Crystal record: HfVO4 (P21/c)

The starting structure is that of VO2 (P2_1/c), with half of the V replaced by Hf in one ordered arrangement.

Method
VASP relaxed the cell in PBEsol, with PBE PAW potentials (O, V_sv, Hf_pv), a 520 eV cutoff, Gaussian smearing of 0.1 eV. A copy was also relaxed with the machine-learned potential MACE-MPA-0.

Computing times, on virtual CPUs of a shared server
Method | k-points | One run
PBEsol (VASP) | 7×7×7 | 3.5 min on 6 CPUs
MACE-MPA-0 | n/a | under 1 s on 1 CPU
One run is the wall time to compute the 12-atom cell from scratch, at fixed geometry with those k-points, plus any analysis of its bands, orbitals and charges, which differs between methods.

PBEsol often misses the gap of magnetic compounds like this one. Bulk HfVO4 was computed with parallel spins. At its relaxed geometry under PBEsol, one antiparallel start ends about 90 meV per magnetic atom higher, and no other order was tried. The k-mesh alone can make changes of about 3% in the density of states, so its trend here is hardly resolved.

Structure
The crystal is monoclinic (P21/c). Its primitive cell in POSCAR format:
HfVO4
1.0
0 5.5216 0.0005
4.6922 0 0
0 -2.205 -5.0842
O V Hf
8 2 2
Direct
0.0866 0.4292 0.3834
0.8837 0.9559 0.0806
0.8837 0.0441 0.5806
0.0866 0.5708 0.8834
0.4134 0.9292 0.6166
0.6163 0.4559 0.9194
0.6163 0.5441 0.4194
0.4134 0.0708 0.1166
0.75 0.75 0.75
0.75 0.25 0.25
0.25 0.25 0.75
0.25 0.75 0.25

Properties
Method | Formation energy (eV/atom) | Spin moment per atom (μB) | Volume per atom (Å³) | Bulk modulus (GPa)
PBEsol | −2.978 | 0.17 | 10.98 | n/a
MACE-MPA-0 | n/a | n/a | 11.55 | 217

It has no band gap in PBEsol, and the states at the Fermi level are mainly V d.

Stability
At 0 K, MACE-MPA-0 finds it unstable, with imaginary vibration at the zone centre (down to 44i cm⁻¹).